VSiGe (P3112)

VSiGe was built from VSi2 (P6422) by replacing 50% of the Si by Ge in an ordered pattern.

The geometry is from r2SCAN (VASP, 500 eV cutoff) under symmetry constraints. Single-point runs followed with RPA@r2SCAN (VASP). Values from PBEsol (GPAW) and the machine-learned potential PET-OMat-S follow a separate relaxation.

Computing times, on virtual CPUs of a shared AMD EPYC server
Method | k-points | One run
r2SCAN (VASP) | 9×9×5 | not given
r2SCAN (GPAW) | 9×9×5 | 2.3 min on 8 CPUs
PBEsol (GPAW) | 9×9×5 | 3.2 min on 2 CPUs
v2-sregTM (VASP) | 9×9×5 | not given
r2SCAN+rVV10 (VASP) | 9×9×5 | not given
RPA@r2SCAN (VASP) | n/a | not given
PET-OMat-S | n/a | under 1 s on 1 CPU
PBEsol+DMFT (w2dynamics) | 8×8×6 | not given
One run is the wall time to compute the 9-atom cell from scratch, at fixed geometry with those k-points, plus any analysis of its bands, orbitals and charges, which differs between methods. The RPA's time for a cell covers about twenty starts of its program, on the primitive cell and several k-meshes, which count as one run. DMFT's k-points and times are for primitive cells, which can have fewer atoms, and one run covers its bands and all the iterations of its loop.

The RPA's numerical error is about 5 meV per atom in a crystal with a clear gap and 15 in one without, or at times three times that, so it doesn't resolve smaller differences. The density of states is a broadened average over interpolated bands, and can be 20% or more from the value at the Fermi level itself.

Property | r2SCAN | PBEsol | RPA@r2SCAN | PET-OMat-S
Formation energy (eV/atom) | −0.260 | −0.398 | −0.258 | −0.280
Volume per atom (Å³) | 13.44 | 13.41 | n/a | 13.76
Bulk modulus (GPa) | n/a | n/a | n/a | 155
Density of states within 0.4 eV of E_F (states/eV per atom) | 0.46 | 0.50 | n/a | n/a

It has no band gap in r2SCAN, and the states at the Fermi level are mainly V d. Dynamical mean-field theory (PBEsol+DMFT in w2dynamics; U = 4.9 eV and J = 0.64 eV on V d) describes the paramagnet at 600 K. Such results depend on U and J. The paramagnet is a Fermi liquid. It has a mass enhancement of 1.3 and no large unscreened d moment.

At 0 K, PET-OMat-S finds no imaginary vibration in a supercell of 72 atoms. Its r2SCAN energy of mixing from VSi2 and VGe2 in the P6422 structure is +36 meV/atom. In RPA@r2SCAN (VASP), at the r2SCAN geometry, this crystal's energy of mixing from VSi2 and VGe2 in the P6422 structure is 28.4 meV/atom.

The crystal is trigonal (P3112). Its primitive cell in POSCAR format:
VSiGe
1.0
4.6556 0 0
-2.3278 4.0319 0
0 0 6.445
Si Ge V
3 3 3
Direct
0.1637 0.3275 0
0.6725 0.8363 0.3333
0.1637 0.8363 0.6667
0.8355 0.1645 0.6667
0.8355 0.671 0
0.329 0.1645 0.3333
0.4971 0.9943 0
0.4971 0.5029 0.6667
0.0057 0.5029 0.3333